Relaxed structures: PtZnSi2

In PtZnSi2, a fraction x of the Zn atoms was replaced by Hg. Every composition used one cell of 8 atoms with 2 of these sites, and the atoms and the lattice relaxed.

PtZnSi2 (P-3m1), relaxed in LDA (GPAW):
{"group": "P-3m1", "cell": {"a": 3.853, "c": 4.972}, "sites": [["Pt", "1b", 0, 0, 0.5], ["Si", "2d", "1/3", "2/3", 0.7089], ["Zn", "1a", 0, 0, 0]]}

PtHgSi2 (P-3m1), relaxed in LDA (GPAW):
{"group": "P-3m1", "cell": {"a": 3.941, "c": 5.433}, "sites": [["Hg", "1a", 0, 0, 0], ["Pt", "1b", 0, 0, 0.5], ["Si", "2d", "1/3", "2/3", 0.33]]}
